Relaxed structures: YNiAl5

In YNiAl5, one Y atom in 4 was replaced by Sc, Er or Hf. All runs used one cell of 28 atoms, in which the atoms and the lattice relaxed.

YNiAl5 (P4/mmm), relaxed in r2SCAN+SOC:
{"group": "P4/mmm", "cell": {"a": 4.203, "c": 6.799}, "sites": [["Al", "1c", 0.5, 0.5, 0], ["Al", "4i", 0, 0.5, 0.3079], ["Ni", "1b", 0, 0, 0.5], ["Y", "1a", 0, 0, 0]]}

Sc substituting for Y in YNiAl5 (P4/mmm), 1 in 4, relaxed in r2SCAN:
{"group": "I4/mmm", "cell": {"a": 8.361, "c": 13.525}, "sites": [["Al", "8h", 0.2466, 0.2466, 0], ["Al", "16n", 0, 0.2466, 0.1518], ["Al", "16n", 0, 0.2505, 0.3455], ["Ni", "4d", 0, 0.5, 0.25], ["Ni", "4e", 0, 0, 0.2503], ["Sc", "2a", 0, 0, 0], ["Y", "2b", 0, 0, 0.5], ["Y", "4c", 0, 0.5, 0]]}

Sc substituting for Y in YNiAl5 (P4/mmm), 1 in 4, relaxed in PBEsol:
{"group": "I4/mmm", "cell": {"a": 8.327, "c": 13.484}, "sites": [["Al", "8h", 0.2468, 0.2468, 0], ["Al", "16n", 0, 0.247, 0.1516], ["Al", "16n", 0, 0.2505, 0.3459], ["Ni", "4d", 0, 0.5, 0.25], ["Ni", "4e", 0, 0, 0.2503], ["Sc", "2a", 0, 0, 0], ["Y", "2b", 0, 0, 0.5], ["Y", "4c", 0, 0.5, 0]]}

Sc substituting for Y in YNiAl5 (P4/mmm), 1 in 4, relaxed in r2SCAN+SOC:
{"group": "I4/mmm", "cell": {"a": 8.362, "c": 13.519}, "sites": [["Al", "8h", 0.2466, 0.2466, 0], ["Al", "16n", 0, 0.2466, 0.1518], ["Al", "16n", 0, 0.2505, 0.3456], ["Ni", "4d", 0, 0.5, 0.25], ["Ni", "4e", 0, 0, 0.2503], ["Sc", "2a", 0, 0, 0], ["Y", "2b", 0, 0, 0.5], ["Y", "4c", 0, 0.5, 0]]}

Sc substituting for Y in YNiAl5 (P4/mmm), 1 in 4, relaxed in HSE06:
{"group": "I4/mmm", "cell": {"a": 8.361, "c": 13.529}, "sites": [["Al", "8h", 0.2468, 0.2468, 0], ["Al", "16n", 0, 0.2468, 0.152], ["Al", "16n", 0, 0.2505, 0.3454], ["Ni", "4d", 0, 0.5, 0.25], ["Ni", "4e", 0, 0, 0.2503], ["Sc", "2a", 0, 0, 0], ["Y", "2b", 0, 0, 0.5], ["Y", "4c", 0, 0.5, 0]]}

Hf substituting for Y in YNiAl5 (P4/mmm), 1 in 4, relaxed in r2SCAN:
{"group": "I4/mmm", "cell": {"a": 8.346, "c": 13.517}, "sites": [["Al", "8h", 0.2468, 0.2468, 0], ["Al", "16n", 0, 0.2465, 0.1521], ["Al", "16n", 0, 0.25, 0.3456], ["Hf", "2a", 0, 0, 0], ["Ni", "4d", 0, 0.5, 0.25], ["Ni", "4e", 0, 0, 0.2501], ["Y", "2b", 0, 0, 0.5], ["Y", "4c", 0, 0.5, 0]]}

Hf substituting for Y in YNiAl5 (P4/mmm), 1 in 4, relaxed in PBEsol:
{"group": "I4/mmm", "cell": {"a": 8.318, "c": 13.474}, "sites": [["Al", "8h", 0.2471, 0.2471, 0], ["Al", "16n", 0, 0.2469, 0.1518], ["Al", "16n", 0, 0.2501, 0.3461], ["Hf", "2a", 0, 0, 0], ["Ni", "4d", 0, 0.5, 0.25], ["Ni", "4e", 0, 0, 0.2501], ["Y", "2b", 0, 0, 0.5], ["Y", "4c", 0, 0.5, 0]]}

Hf substituting for Y in YNiAl5 (P4/mmm), 1 in 4, relaxed in r2SCAN+SOC:
{"group": "I4/mmm", "cell": {"a": 8.346, "c": 13.517}, "sites": [["Al", "8h", 0.2468, 0.2468, 0], ["Al", "16n", 0, 0.2465, 0.152], ["Al", "16n", 0, 0.25, 0.3456], ["Hf", "2a", 0, 0, 0], ["Ni", "4d", 0, 0.5, 0.25], ["Ni", "4e", 0, 0, 0.2502], ["Y", "2b", 0, 0, 0.5], ["Y", "4c", 0, 0.5, 0]]}

Hf substituting for Y in YNiAl5 (P4/mmm), 1 in 4, relaxed in HSE06:
{"group": "I4/mmm", "cell": {"a": 8.346, "c": 13.527}, "sites": [["Al", "8h", 0.2472, 0.2472, 0], ["Al", "16n", 0, 0.2466, 0.1522], ["Al", "16n", 0, 0.2498, 0.3456], ["Hf", "2a", 0, 0, 0], ["Ni", "4d", 0, 0.5, 0.25], ["Ni", "4e", 0, 0, 0.2501], ["Y", "2b", 0, 0, 0.5], ["Y", "4c", 0, 0.5, 0]]}
